Relaxed structures: BePS3

In a sheet of BePS3, every S atom was replaced by O or Te. Each began in the structure of BePS3, and the atoms and the in-plane lattice relaxed within its symmetry.

A sheet of BePS3, relaxed in PBEsol (VASP):
10
Lattice="5.6615 -0.0009 0 -2.8299 4.9035 0 0 0 16.025" pbc="T T F"
S 3.201 0.805 6.532
S 0.533 2.534 6.532
S -2.297 3.98 6.532
P -0.465 0.806 6.943
Be 2.366 2.44 8.012
Be -0.464 4.074 8.012
P -0.465 0.806 9.082
S 1.531 0.805 9.493
S -1.463 2.534 9.493
S 1.368 3.98 9.493

A sheet of BePO3, unstable to distortion according to a learned potential, relaxed in PBEsol (VASP):
10
Lattice="4.5865 -0.0008 0 -2.2926 3.9724 0 0 0 15.4991" pbc="T T F"
O 2.66 0.652 6.559
O 0.398 1.995 6.559
O -1.895 3.283 6.559
P -0.377 0.653 6.762
Be 1.917 1.976 7.75
Be -0.376 3.301 7.75
P -0.377 0.653 8.737
O 1.173 0.652 8.94
O -1.151 1.995 8.94
O 1.142 3.282 8.94

A sheet of BePTe3, unstable to distortion according to a learned potential, relaxed in PBEsol (VASP):
10
Lattice="6.5593 -0.0011 0 -3.2787 5.681 0 0 0 16.3514" pbc="T T F"
Te 3.621 0.933 6.511
Te 0.662 3.012 6.511
Te -2.618 4.536 6.511
P -0.539 0.933 7.071
Be 2.741 2.826 8.176
Be -0.538 4.72 8.176
P -0.539 0.933 9.28
Te 1.861 0.933 9.841
Te -1.738 3.012 9.841
Te 1.542 4.535 9.841
